Relaxed structures from a DFT study of In on Ge's site in GeO2 (P3121)

They can include metastable forms and reference structures, such as a clean host or a free molecule. Learned potentials proposed many of the starting structures, and made any amorphous part.

A periodic cell (Ge53InO108, charge +3, atomic moments summing to 1.7 μB), relaxed in r2SCAN:
162
Lattice="7.4813 -4.3193 -11.3487 0 8.6387 -11.3487 7.4813 4.3193 11.3487" pbc="T T T"
O 7.95 2.442 -17.492
Ge 6.251 2.373 -16.986
O 5.699 3.964 -16.563
O 3.705 5.713 -15.666
O 8.607 5.629 -15.6
O 6.259 1.345 -15.518
Ge 7.241 -0.027 -15.136
Ge 9.682 4.335 -15.096
Ge 4.7 4.365 -15.144
O 8.711 2.899 -14.659
O 6.172 7.324 -14.653
O 11.209 7.208 -14.621
O 5.805 4.661 -13.804
O 8.346 0.26 -13.659
O 10.7 4.618 -13.685
Ge 6.462 6.216 -13.306
Ge 8.907 2.01 -13.17
Ge 11.43 6.159 -13.213
O 3.072 5.936 -12.913
O 5.54 1.667 -12.783
O 8.145 5.984 -12.836
Ge 8.831 -1.079 -12.261
O 5.647 6.792 -11.856
O 7.987 2.636 -11.835
O 10.624 6.857 -11.806
Ge 3.903 6.67 -11.558
Ge 6.3 2.371 -11.356
Ge 8.94 6.615 -11.394
O 3.387 8.301 -11.194
O 8.365 -0.197 -10.86
O 5.707 3.952 -10.905
O 8.341 8.205 -10.892
O 13.244 8.214 -10.864
O 10.732 3.818 -10.811
O 6.129 1.272 -9.983
O 8.658 5.58 -9.995
O 3.697 5.759 -10.034
O 11.123 1.122 -9.9
O 13.781 5.672 -9.826
In 4.301 8.894 -9.554
O 1.169 9.184 -9.631
Ge 7.234 -0.007 -9.496
Ge 9.682 4.25 -9.454
Ge 4.668 4.376 -9.547
Ge 7.425 8.604 -9.473
Ge 12.228 8.596 -9.467
O 0.816 8.084 -9.236
O 6.317 -1.452 -9.104
O 3.666 3.018 -9.051
O 8.642 2.918 -8.977
O 11.191 7.26 -8.977
O 6.117 7.493 -8.937
O 8.217 0.317 -8.074
O 5.67 4.758 -8.14
O 10.666 4.642 -8.047
O 8.313 9.014 -8.038
O 13.213 8.988 -8.05
O 3.439 8.889 -7.752
Ge 3.894 1.959 -7.662
Ge 6.394 -2.401 -7.604
Ge 8.856 1.88 -7.563
Ge 11.308 6.206 -7.57
Ge 6.299 6.286 -7.586
O 7.986 6.091 -7.169
O 8.056 -2.624 -7.064
O 10.528 1.642 -7.069
O 5.541 1.737 -7.109
O 12.941 5.882 -6.974
O 2.978 5.758 -6.823
Ge 1.299 5.331 -6.685
O 2.992 2.696 -6.31
O 5.577 -1.617 -6.243
O 8.051 2.598 -6.166
O 13.014 2.589 -6.163
O 10.484 6.942 -6.193
O 5.473 6.996 -6.208
O 10.494 -1.586 -6.043
Ge 1.395 2.252 -5.772
Ge 3.916 -1.884 -5.729
Ge 11.335 2.347 -5.664
Ge 6.369 2.411 -5.7
Ge 8.81 6.705 -5.719
Ge 8.798 -1.914 -5.635
Ge 3.855 6.725 -5.601
O 3.201 -0.336 -5.26
O 0.842 4.003 -5.282
O 5.768 4.014 -5.258
O 8.188 -0.333 -5.185
O 10.737 3.929 -5.192
O 8.141 8.248 -5.214
O 3.191 8.285 -5.155
O 11.172 1.289 -4.252
O 1.232 1.395 -4.261
O 6.148 1.383 -4.273
O 8.616 5.61 -4.348
O 3.752 5.709 -4.156
O 6.215 9.974 -4.182
Ge 12.19 -0.064 -3.777
Ge 2.218 -0.034 -3.828
Ge 7.183 0.043 -3.785
Ge 4.807 4.338 -3.816
Ge 9.692 4.321 -3.824
Ge 7.203 8.579 -3.755
O 3.754 2.97 -3.451
O 13.74 2.922 -3.402
O 8.67 2.982 -3.31
O 6.146 7.265 -3.253
O 11.176 7.318 -3.334
O 8.615 11.652 -3.294
O 3.26 0.364 -2.471
O 13.19 0.311 -2.354
O 8.209 0.368 -2.383
O 5.773 4.608 -2.364
O 10.712 4.694 -2.43
O 8.276 8.938 -2.407
Ge 3.922 1.922 -2.044
Ge 8.91 1.913 -1.933
Ge 13.771 1.891 -1.936
Ge 6.375 6.193 -1.865
Ge 11.344 6.255 -1.931
Ge 8.849 10.528 -1.936
O 0.517 1.814 -1.463
O 5.521 1.618 -1.387
O 10.57 1.664 -1.423
O 8.06 5.987 -1.42
O 3.016 5.871 -1.282
O 5.6 10.195 -1.335
O 3.034 2.823 -0.772
O 13.007 2.693 -0.577
O 8.09 2.581 -0.497
O 10.544 6.945 -0.515
O 8.084 11.181 -0.489
O 5.548 6.813 -0.434
Ge 6.415 2.383 -0.081
Ge 11.36 2.374 -0.01
Ge 8.876 6.688 -0.019
Ge 6.419 10.961 0.036
Ge 3.9 6.565 0.108
O 5.743 3.87 0.531
O 10.714 3.934 0.472
O 8.204 8.236 0.491
O 6.232 1.194 1.29
O 11.203 1.299 1.376
O 8.665 5.641 1.389
Ge 4.709 4.133 1.942
Ge 9.706 4.309 1.868
Ge 7.206 8.54 1.905
O 3.879 2.621 2.409
O 8.658 2.982 2.381
O 6.112 7.238 2.37
O 5.661 4.586 3.349
O 10.724 4.702 3.262
O 8.295 8.709 3.306
Ge 8.919 1.966 3.802
Ge 6.28 6.172 3.771
Ge 3.906 1.861 4.092
O 10.601 1.721 4.217
O 7.959 5.898 4.263
O 5.641 1.762 4.391
O 8.153 2.631 5.247
Ge 6.495 2.402 5.791
O 5.82 3.965 6.235

A periodic cell (Ge53InO108, charge +2, atomic moments summing to 0.8 μB), relaxed in r2SCAN:
162
Lattice="7.4813 -4.3193 -11.3487 0 8.6387 -11.3487 7.4813 4.3193 11.3487" pbc="T T T"
O 8.646 5.02 -20.84
O 7.978 2.945 -17.674
Ge 6.366 2.435 -17.087
O 5.672 3.956 -16.558
O 6.313 1.373 -15.677
O 3.642 5.605 -15.589
O 8.66 5.695 -15.568
Ge 7.282 0 -15.155
Ge 4.707 4.284 -15.112
Ge 9.697 4.356 -15.098
O 8.681 2.99 -14.655
O 11.128 7.344 -14.682
O 6.162 7.318 -14.537
O 5.784 4.623 -13.752
O 8.277 0.338 -13.736
O 10.718 4.704 -13.705
Ge 8.909 1.913 -13.272
Ge 11.351 6.288 -13.285
Ge 6.411 6.175 -13.216
O 5.568 1.639 -12.763
O 3.062 5.83 -12.849
O 8.099 5.98 -12.756
O 8.104 2.504 -11.819
O 5.571 6.746 -11.771
O 10.583 6.952 -11.837
Ge 3.859 6.462 -11.413
Ge 8.921 6.659 -11.352
Ge 6.429 2.242 -11.345
O 3.159 7.986 -10.941
O 8.28 8.237 -10.86
O 13.305 8.333 -10.851
O 5.835 3.788 -10.77
O 10.666 3.909 -10.849
O 8.437 -0.92 -10.484
O 13.578 5.679 -10.093
O 6.285 1.062 -10.047
O 11.147 1.266 -9.978
O 3.641 5.414 -10.014
O 8.677 5.644 -9.932
O 1.117 8.006 -9.461
Ge 12.242 8.612 -9.453
Ge 4.739 4.173 -9.446
Ge 9.677 4.279 -9.432
Ge 7.347 8.585 -9.431
Ge 7.278 -0.187 -9.344
O 11.181 7.289 -8.992
O 6.163 -1.451 -8.861
O 3.741 2.829 -8.921
O 8.614 2.971 -8.926
O 6.101 7.438 -8.922
O 0.866 5.243 -8.416
O 10.718 4.657 -8.057
O 8.261 0.326 -7.98
O 5.676 4.706 -8.044
O 13.277 8.896 -8.036
O 8.258 9.031 -8.016
O 3.429 9.082 -7.985
Ge 1.411 6.729 -7.715
Ge 11.352 6.228 -7.585
Ge 6.309 6.267 -7.57
Ge 6.364 -2.498 -7.452
Ge 3.898 1.811 -7.491
Ge 8.824 1.93 -7.511
O 3.038 6.345 -7.21
O 10.519 1.724 -7.075
O 13.033 5.989 -7.1
O 8.004 6.062 -7.149
O 8.067 -2.609 -7.011
O 5.577 1.595 -7.007
O 10.514 6.931 -6.198
O 5.573 -1.788 -6.054
O 10.495 -1.508 -6.081
O 3.108 2.542 -6.087
O 8.003 2.626 -6.109
O 13.042 2.668 -6.147
O 5.539 6.928 -6.128
Ge 11.361 2.423 -5.688
Ge 8.838 6.696 -5.718
Ge 3.848 6.777 -5.678
Ge 3.877 -1.99 -5.639
Ge 8.823 -1.863 -5.604
Ge 1.419 2.351 -5.637
Ge 6.34 2.35 -5.598
O 3.262 -0.402 -5.2
O 0.795 3.94 -5.214
O 10.732 3.991 -5.202
O 8.179 8.251 -5.226
O 8.159 -0.314 -5.125
O 5.62 3.887 -5.131
O 3.252 8.343 -5.145
O 3.581 5.609 -4.37
O 11.175 1.372 -4.279
O 8.634 5.633 -4.32
O 1.21 1.303 -4.229
O 6.219 9.994 -4.246
O 6.143 1.351 -4.149
Ge 2.236 -0.066 -3.809
Ge 12.197 0.032 -3.784
Ge 9.711 4.339 -3.804
Ge 7.19 8.595 -3.806
Ge 7.19 0.013 -3.685
Ge 4.635 4.332 -3.739
O 8.698 2.982 -3.306
O 13.757 2.968 -3.276
O 6.11 7.302 -3.29
O 11.176 7.253 -3.285
O 8.672 11.572 -3.312
O 3.543 3.101 -3.034
O 3.295 0.296 -2.437
O 5.692 4.701 -2.373
O 10.705 4.665 -2.381
O 8.217 8.911 -2.408
O 8.249 0.38 -2.317
O 13.154 0.372 -2.338
Ge 8.965 1.935 -1.919
Ge 13.851 1.91 -1.874
Ge 11.37 6.213 -1.871
Ge 6.352 6.261 -1.882
Ge 8.868 10.471 -1.939
Ge 3.842 1.841 -1.85
O 5.565 10.42 -1.527
O 10.62 1.708 -1.388
O 3.109 6.008 -1.446
O 8.023 5.985 -1.405
O 0.532 1.438 -1.32
O 5.51 1.656 -1.308
O 8.135 2.637 -0.5
O 10.546 6.901 -0.47
O 8.064 11.196 -0.543
O 13.104 2.635 -0.449
O 5.557 6.931 -0.446
O 3.057 1.994 -0.185
Ge 6.471 2.458 -0.065
Ge 6.362 11.084 -0.112
Ge 11.42 2.396 0.035
Ge 3.869 6.694 -0.004
Ge 8.861 6.683 -0.012
Ge 1.3 1.844 0.184
O 8.254 8.271 0.44
O 5.769 3.948 0.503
O 10.771 3.957 0.514
O 6.22 1.248 1.294
O 11.21 1.318 1.42
O 8.665 5.625 1.395
In 4.157 0.705 1.467
Ge 7.246 8.787 1.783
Ge 4.777 4.346 1.92
Ge 9.723 4.311 1.892
O 3.929 2.848 2.409
O 8.68 2.954 2.352
O 6.289 7.493 2.472
O 10.683 4.596 3.35
O 5.772 4.794 3.287
Ge 8.927 1.963 3.794
Ge 6.421 6.351 3.802
Ge 3.922 1.974 4.04
O 10.593 1.661 4.262
O 8.083 6.043 4.28
O 5.644 1.848 4.362
O 8.164 2.676 5.221
Ge 6.505 2.469 5.77
O 5.826 4.023 6.231

A periodic cell (Ge23InO48, charge +3, net moment 2 μB), relaxed in HSE06:
72
Lattice="-4.9875 -8.6387 0 -9.9751 0 0 0 0 -11.3487" pbc="T T T"
Ge -11.025 -2.108 -11.261
O -6.676 -0.391 -11.14
O -9.28 -4.8 -10.805
O -4.08 -4.62 -10.785
O -1.71 -0.558 -10.795
O -8.782 -7.474 -10.082
O -6.312 -2.992 -10.083
O -11.232 -3.14 -9.863
In -10.719 -8.354 -9.564
O -13.818 -8.105 -9.615
Ge -5.282 -4.275 -9.556
Ge -10.245 -4.489 -9.391
Ge -2.62 -0.032 -9.443
O -9.233 -0.507 -9.196
O -6.208 -5.666 -9.075
O -11.095 -5.962 -8.925
O -3.921 -1.107 -8.896
O -6.743 -8.152 -8.054
O -9.163 -4.138 -8.069
O -4.385 -3.826 -8.132
O -11.588 -8.335 -7.782
Ge -6.062 -6.604 -7.616
Ge -3.791 -2.313 -7.574
Ge -11.154 -6.755 -7.29
O -4.44 -6.799 -7.064
O -2.127 -2.507 -7.134
O -9.457 -6.885 -6.896
Ge -8.715 -3.27 -6.674
O -7.044 -2.906 -6.693
O -6.912 -5.92 -6.241
O -9.602 -1.886 -6.179
O -4.583 -1.639 -6.192
O -12.013 -5.839 -6.123
Ge -1.308 -1.925 -5.721
Ge -8.482 -6.279 -5.635
Ge -3.678 -6.184 -5.631
Ge -6.156 -1.923 -5.539
O -9.103 -4.555 -5.303
O -1.813 -0.363 -5.188
O -4.25 -4.64 -5.062
O -6.879 -0.41 -5.141
O -11.402 -3.056 -4.381
O -13.834 -7.27 -4.285
O -8.636 -7.204 -4.182
O -6.108 -2.853 -4.049
Ge -10.261 -4.238 -3.868
Ge -12.844 -8.607 -3.772
Ge -7.719 -8.634 -3.761
Ge -5.264 -4.31 -3.71
O -11.039 -5.74 -3.56
O -3.704 -1.362 -3.269
O -6.35 -5.563 -3.242
O -8.868 -1.273 -3.229
O -11.78 -8.182 -2.467
O -9.257 -3.915 -2.512
O -6.715 -8.276 -2.386
O -4.126 -4.034 -2.239
Ge -11.067 -6.667 -2.075
Ge -6.184 -6.704 -1.925
Ge -8.636 -2.394 -1.918
Ge -3.515 -2.317 -1.841
O -4.511 -6.751 -1.452
O -6.983 -2.727 -1.501
O -9.52 -6.994 -1.365
O -1.918 -2.699 -1.32
O -11.96 -5.699 -0.907
Ge -3.666 -5.355 -0.914
O -6.991 -6.072 -0.517
O -4.458 -1.819 -0.507
O -9.401 -1.884 -0.442
Ge -6.179 -1.986 -0.164
Ge -8.636 -6.269 -0.066

A periodic cell (Ge23InO48, charge +2, net moment 1 μB), relaxed in HSE06:
72
Lattice="-4.9875 -8.6387 0 -9.9751 0 0 0 0 -11.3487" pbc="T T T"
Ge -13.668 -6.848 -11.168
O -9.174 -4.698 -10.856
O -6.777 -0.76 -10.834
O -1.676 -0.419 -10.805
O -4.055 -5.371 -10.411
O -6.209 -3.441 -10.279
O -11.377 -3.095 -10.171
O -8.742 -7.394 -10.053
In -10.787 -7.976 -9.9
O -13.88 -8.013 -9.491
Ge -10.196 -4.185 -9.532
Ge -5.237 -4.544 -9.412
O -8.929 -0.666 -9.416
Ge -2.639 -0.04 -9.423
O -10.936 -5.617 -8.873
O -3.854 -1.194 -8.946
O -6.361 -5.716 -8.802
O -9.174 -3.351 -8.414
O -11.576 -8.031 -8.058
O -4.311 -3.878 -8.107
O -6.721 -8.265 -8.013
Ge -8.664 -1.898 -7.679
Ge -3.705 -2.344 -7.599
Ge -6.144 -6.726 -7.398
Ge -11.044 -6.568 -7.341
O -7.035 -2.209 -7.245
O -2.037 -2.538 -7.138
O -4.471 -6.9 -6.974
O -9.376 -6.801 -6.92
O -9.608 -1.391 -6.342
O -4.522 -1.704 -6.21
O -11.97 -5.87 -6.067
O -6.927 -6.031 -6.013
Ge -6.179 -1.862 -5.734
Ge -1.222 -1.878 -5.738
Ge -3.648 -6.203 -5.605
Ge -8.577 -6.206 -5.501
O -4.289 -4.661 -5.163
O -1.869 -0.368 -5.182
O -6.769 -0.333 -5.175
O -9.325 -4.708 -5.068
O -6.403 -3.055 -4.473
O -11.276 -2.964 -4.378
O -13.737 -7.255 -4.22
O -8.785 -7.266 -4.142
Ge -12.744 -8.612 -3.79
Ge -5.331 -4.277 -3.828
Ge -2.804 -0.001 -3.763
Ge -10.339 -4.275 -3.72
O -8.777 -1.286 -3.31
O -3.862 -1.289 -3.297
O -6.227 -5.661 -3.243
O -11.394 -5.492 -2.985
O -11.688 -8.256 -2.445
O -6.758 -8.282 -2.398
O -9.297 -3.891 -2.39
O -4.342 -3.895 -2.443
Ge -3.644 -2.385 -1.97
Ge -6.072 -6.769 -1.925
Ge -8.615 -2.362 -1.948
Ge -11.123 -6.757 -1.83
O -6.962 -2.692 -1.543
O -1.972 -2.562 -1.532
O -4.479 -7.21 -1.296
O -9.492 -6.948 -1.263
O -9.469 -1.728 -0.563
O -6.859 -6.103 -0.497
O -4.428 -1.843 -0.516
O -11.933 -6.709 -0.165
Ge -6.097 -2.186 -0.122
Ge -1.154 -1.956 -0.131
Ge -8.508 -6.182 -0.048

A periodic cell (Ge23InO48, charge +1), relaxed in HSE06:
72
Lattice="-4.9875 -8.6387 0 -9.9751 0 0 0 0 -11.3487" pbc="T T T"
Ge -11.167 -2.108 -11.298
Ge -5.974 -1.705 -10.984
O -4.336 -4.516 -10.948
O -9.017 -4.692 -10.723
O -1.423 -0.524 -10.548
O -6.633 -0.13 -10.169
O -8.671 -7.432 -10.095
O -11.326 -3.287 -10.052
O -13.863 -6.967 -9.979
In -9.031 -0.253 -9.971
O -6.153 -2.87 -9.744
Ge -10.162 -4.434 -9.427
Ge -5.194 -4.299 -9.44
Ge -2.691 -0.019 -9.407
O -11.12 -5.883 -9.226
O -8.993 -1.937 -9.024
O -6.304 -5.533 -8.933
O -3.691 -1.352 -8.946
O -6.554 -0.021 -8.708
O -6.68 -8.179 -8.086
O -4.114 -3.988 -8.104
Ge -11.068 -7.007 -7.927
O -9.406 -4.204 -7.867
Ge -3.593 -2.425 -7.553
Ge -6.206 -6.591 -7.547
Ge -8.714 -2.633 -7.466
O -9.503 -7.133 -7.146
O -4.596 -6.926 -7.031
O -7.053 -2.763 -6.983
O -1.966 -2.591 -6.987
O -11.986 -6.425 -6.558
O -4.532 -1.772 -6.253
O -7.135 -5.99 -6.229
O -9.469 -1.724 -6.177
Ge -13.539 -6.324 -5.783
Ge -8.785 -6.295 -5.761
Ge -6.15 -2.04 -5.683
Ge -1.134 -1.889 -5.624
O -9.293 -4.722 -5.185
O -4.045 -4.745 -5.178
O -6.724 -0.482 -5.175
O -1.813 -0.362 -5.158
O -13.618 -7.301 -4.345
O -8.859 -7.313 -4.342
O -6.184 -3.074 -4.289
O -11.154 -2.884 -4.196
Ge -12.611 -8.592 -3.784
Ge -7.806 -8.582 -3.795
Ge -5.092 -4.344 -3.826
Ge -10.114 -4.197 -3.74
O -6.119 -5.662 -3.354
O -11.177 -5.479 -3.262
O -8.66 -1.204 -3.158
O -3.846 -1.238 -3.239
O -6.806 -8.188 -2.416
O -11.638 -8.117 -2.418
O -9.088 -3.778 -2.354
O -4.274 -3.831 -2.363
Ge -6.073 -6.684 -1.956
Ge -11.079 -6.554 -1.908
Ge -3.724 -2.264 -1.846
Ge -8.512 -2.235 -1.779
O -4.446 -6.929 -1.387
O -9.449 -6.786 -1.364
O -2.054 -2.493 -1.371
O -6.956 -2.133 -1.018
O -6.891 -6.017 -0.565
O -11.99 -5.86 -0.599
O -9.512 -1.656 -0.42
O -4.424 -1.512 -0.401
Ge -3.657 -6.05 -0.082
Ge -8.519 -6.228 -0.013

A periodic cell (Ge23InO48, charge -1), relaxed in HSE06:
72
Lattice="-4.9875 -8.6387 0 -9.9751 0 0 0 0 -11.3487" pbc="T T T"
Ge -11.062 -2.068 -11.288
O -6.689 -0.265 -11.079
O -4.332 -4.548 -10.945
O -9.244 -4.781 -10.774
O -1.649 -0.499 -10.799
O -8.653 -7.356 -9.993
O -14.042 -7.089 -9.993
O -11.319 -3.193 -9.982
O -6.254 -2.826 -10.015
In -12.863 -8.63 -9.454
Ge -7.614 -8.631 -9.457
Ge -5.274 -4.169 -9.526
Ge -10.267 -4.458 -9.394
O -11.238 -5.808 -8.904
O -6.32 -5.439 -8.937
O -9.052 -1.533 -8.913
O -3.662 -1.27 -8.92
O -6.63 -8.129 -8.119
O -4.257 -3.847 -8.142
O -9.334 -4.08 -7.971
O -11.634 -8.376 -7.857
Ge -6.059 -6.563 -7.631
Ge -8.718 -2.497 -7.553
Ge -3.623 -2.343 -7.56
Ge -11.053 -6.826 -7.477
O -4.417 -6.806 -7.111
O -7.042 -2.675 -7.072
O -9.376 -6.935 -7.014
O -2.009 -2.626 -6.991
O -6.898 -6.005 -6.198
O -4.534 -1.697 -6.228
O -11.888 -6.064 -6.127
O -9.456 -1.857 -6.095
Ge -13.554 -6.253 -5.686
Ge -8.533 -6.25 -5.669
Ge -6.188 -1.944 -5.749
Ge -11.107 -2.015 -5.615
O -4.18 -4.708 -5.165
O -9.191 -4.745 -5.106
O -6.793 -0.436 -5.145
O -1.714 -0.45 -5.143
O -13.794 -7.356 -4.351
O -6.252 -3.004 -4.359
O -8.676 -7.317 -4.295
O -11.262 -3.083 -4.252
Ge -5.214 -4.281 -3.828
Ge -7.786 -0.009 -3.787
Ge -2.701 -0.003 -3.783
Ge -10.206 -4.369 -3.742
O -6.266 -5.573 -3.327
O -3.695 -1.325 -3.281
O -11.239 -5.653 -3.22
O -8.809 -1.294 -3.217
O -4.224 -3.89 -2.451
O -11.76 -8.22 -2.443
O -6.712 -8.193 -2.416
O -9.195 -3.936 -2.39
Ge -6.124 -6.628 -1.952
Ge -8.58 -2.394 -1.877
Ge -3.564 -2.383 -1.898
Ge -11.176 -6.709 -1.825
O -4.475 -6.789 -1.463
O -6.916 -2.594 -1.438
O -1.93 -2.628 -1.368
O -9.525 -6.949 -1.335
O -7.004 -6.002 -0.584
O -4.411 -1.687 -0.561
O -12.033 -5.975 -0.506
O -9.42 -1.83 -0.458
Ge -6.087 -1.81 -0.097
Ge -8.617 -6.287 -0.009
Ge -3.732 -6.138 -0.014

A periodic cell (Ge23InO48, net moment 1 μB), relaxed in HSE06:
72
Lattice="-4.9875 -8.6387 0 -9.9751 0 0 0 0 -11.3487" pbc="T T T"
Ge -11.086 -2.042 -11.291
O -4.344 -4.518 -10.964
O -6.705 -0.369 -10.903
O -9.214 -4.752 -10.786
O -1.678 -0.478 -10.803
O -4.113 -7.032 -10.063
O -8.697 -7.363 -10.004
O -11.31 -3.17 -9.985
O -6.232 -2.886 -9.951
Ge -7.655 -8.634 -9.458
Ge -5.23 -4.246 -9.483
Ge -10.245 -4.426 -9.411
In -13.111 -8.511 -9.233
O -11.22 -5.782 -8.939
O -6.312 -5.477 -8.908
O -9.04 -1.584 -8.896
O -3.693 -1.29 -8.938
O -6.641 -8.158 -8.127
O -4.2 -3.889 -8.129
O -11.556 -8.354 -7.981
O -9.312 -4.102 -7.973
Ge -6.081 -6.603 -7.597
Ge -3.609 -2.355 -7.566
Ge -11.001 -6.796 -7.524
Ge -8.701 -2.535 -7.513
O -4.414 -6.881 -7.131
O -9.345 -6.941 -7.021
O -7.023 -2.671 -7.046
O -1.984 -2.604 -7.013
O -11.884 -6.086 -6.181
O -6.889 -6.024 -6.167
O -4.514 -1.715 -6.229
O -9.449 -1.837 -6.091
Ge -13.539 -6.279 -5.713
Ge -8.536 -6.247 -5.655
Ge -6.157 -1.959 -5.717
Ge -11.109 -1.978 -5.629
O -4.19 -4.742 -5.193
O -1.729 -0.418 -5.158
O -9.188 -4.726 -5.13
O -6.748 -0.435 -5.126
O -13.758 -7.359 -4.362
O -8.704 -7.304 -4.279
O -11.262 -3.041 -4.258
O -6.229 -3.013 -4.331
Ge -7.702 -8.628 -3.79
Ge -10.205 -4.331 -3.775
Ge -5.201 -4.314 -3.839
Ge -7.753 -0.002 -3.776
O -11.24 -5.627 -3.266
O -6.276 -5.581 -3.329
O -3.717 -1.311 -3.29
O -8.791 -1.284 -3.225
O -4.221 -3.899 -2.453
O -11.791 -8.197 -2.377
O -6.726 -8.206 -2.413
O -9.213 -3.924 -2.397
Ge -6.137 -6.641 -1.958
Ge -11.154 -6.658 -1.87
Ge -8.634 -2.376 -1.881
Ge -3.565 -2.381 -1.929
O -4.472 -6.774 -1.507
O -1.944 -2.621 -1.368
O -6.964 -2.542 -1.409
O -9.521 -6.924 -1.342
O -6.988 -6.01 -0.573
O -4.431 -1.681 -0.576
O -12.015 -5.98 -0.516
O -9.441 -1.78 -0.461
Ge -3.728 -6.089 -0.085
Ge -6.045 -1.984 -0.06
Ge -8.609 -6.273 -0.009

A periodic cell (Ge23InO48, net moment 1 μB), relaxed in HSE06:
72
Lattice="-4.9875 -8.6387 0 -9.9751 0 0 0 0 -11.3487" pbc="T T T"
Ge -11.071 -2.047 -11.291
O -4.341 -4.521 -10.958
O -6.663 -0.365 -10.943
O -9.207 -4.755 -10.783
O -1.676 -0.486 -10.811
O -4.107 -7.058 -10.076
O -8.697 -7.369 -10.013
O -11.297 -3.17 -9.982
O -6.235 -2.874 -9.967
Ge -7.65 -8.637 -9.466
Ge -5.236 -4.236 -9.484
Ge -10.238 -4.431 -9.407
In -13.072 -8.535 -9.277
O -11.223 -5.778 -8.939
O -6.31 -5.477 -8.923
O -9.037 -1.581 -8.901
O -3.695 -1.29 -8.946
O -6.646 -8.157 -8.132
O -4.209 -3.881 -8.129
O -11.574 -8.35 -7.973
O -9.293 -4.106 -7.975
Ge -6.085 -6.601 -7.606
Ge -3.608 -2.35 -7.569
Ge -11.018 -6.803 -7.527
Ge -8.693 -2.534 -7.519
O -4.425 -6.878 -7.126
O -7.013 -2.658 -7.055
O -9.359 -6.942 -7.028
O -1.982 -2.6 -7.021
O -11.892 -6.072 -6.186
O -6.904 -6.012 -6.188
O -4.508 -1.704 -6.23
O -9.442 -1.851 -6.091
Ge -13.543 -6.274 -5.717
Ge -8.548 -6.246 -5.668
Ge -6.152 -1.946 -5.72
Ge -11.104 -1.983 -5.634
O -4.194 -4.735 -5.202
O -1.71 -0.418 -5.165
O -9.191 -4.726 -5.13
O -6.741 -0.424 -5.123
O -13.756 -7.351 -4.36
O -8.699 -7.31 -4.293
O -11.268 -3.047 -4.263
O -6.221 -3.001 -4.334
Ge -12.744 -8.636 -3.778
Ge -7.689 -8.625 -3.803
Ge -10.21 -4.336 -3.776
Ge -5.2 -4.309 -3.845
O -11.238 -5.637 -3.268
O -6.279 -5.571 -3.332
O -3.697 -1.313 -3.298
O -8.792 -1.284 -3.232
O -4.207 -3.902 -2.464
O -11.795 -8.202 -2.371
O -6.713 -8.2 -2.426
O -9.218 -3.924 -2.399
Ge -6.132 -6.634 -1.964
Ge -11.153 -6.662 -1.866
Ge -8.632 -2.377 -1.891
Ge -3.537 -2.389 -1.945
O -4.466 -6.763 -1.514
O -6.96 -2.559 -1.427
O -1.92 -2.634 -1.371
O -9.52 -6.926 -1.345
O -6.986 -6.012 -0.578
O -4.409 -1.7 -0.589
O -12.014 -5.982 -0.513
O -9.427 -1.776 -0.466
Ge -3.728 -6.091 -0.084
Ge -6.027 -1.998 -0.092
Ge -8.606 -6.273 -0.012

A periodic cell (Ge23InO48, charge +1, net moment 2 μB), relaxed in HSE06:
72
Lattice="-4.9875 -8.6387 0 -9.9751 0 0 0 0 -11.3487" pbc="T T T"
Ge -11.087 -2.044 -11.307
O -4.356 -4.525 -10.942
O -6.656 -0.373 -10.937
O -9.251 -4.786 -10.817
O -1.687 -0.487 -10.819
O -4.173 -7.124 -10.17
O -8.695 -7.368 -9.999
O -6.276 -2.883 -9.957
O -11.265 -3.128 -9.947
Ge -5.264 -4.243 -9.475
Ge -2.66 -0.001 -9.463
Ge -10.271 -4.464 -9.45
In -12.906 -8.31 -9.268
O -11.229 -5.8 -8.891
O -6.313 -5.505 -8.92
O -3.702 -1.287 -8.946
O -9.005 -1.45 -8.747
O -6.612 -8.188 -8.135
O -9.237 -4.096 -8.068
O -4.237 -3.88 -8.122
O -11.525 -8.353 -7.877
Ge -6.055 -6.627 -7.608
Ge -3.62 -2.352 -7.578
Ge -10.964 -6.776 -7.437
Ge -8.656 -2.64 -7.383
O -4.37 -6.88 -7.168
O -9.299 -6.894 -7.004
O -6.988 -2.678 -6.998
O -1.992 -2.62 -7.031
O -6.838 -6.027 -6.168
O -9.498 -1.775 -6.154
O -4.491 -1.684 -6.228
O -11.87 -6.044 -6.134
Ge -13.539 -6.276 -5.713
Ge -6.109 -1.926 -5.666
Ge -8.477 -6.228 -5.626
Ge -1.188 -1.976 -5.634
O -4.21 -4.745 -5.206
O -1.746 -0.41 -5.166
O -9.158 -4.693 -5.147
O -6.753 -0.421 -5.104
O -13.782 -7.369 -4.378
O -8.692 -7.285 -4.261
O -11.254 -3.049 -4.274
O -6.205 -2.992 -4.301
Ge -12.764 -8.633 -3.758
Ge -7.708 -8.629 -3.782
Ge -10.199 -4.341 -3.78
Ge -5.203 -4.327 -3.835
O -11.226 -5.642 -3.273
O -6.32 -5.566 -3.345
O -3.711 -1.326 -3.297
O -8.81 -1.289 -3.219
O -4.203 -3.924 -2.458
O -11.825 -8.196 -2.35
O -6.721 -8.215 -2.414
O -9.226 -3.926 -2.394
Ge -6.158 -6.635 -1.982
Ge -11.16 -6.66 -1.862
Ge -8.637 -2.383 -1.88
Ge -3.547 -2.404 -1.944
O -4.478 -6.727 -1.574
O -6.96 -2.575 -1.428
O -1.922 -2.649 -1.379
O -9.531 -6.958 -1.342
O -6.99 -6.018 -0.579
O -4.409 -1.724 -0.574
O -12.029 -5.989 -0.498
O -9.412 -1.814 -0.418
Ge -3.761 -6.079 -0.131
Ge -6.029 -2.025 -0.092
Ge -8.608 -6.302 -0.022
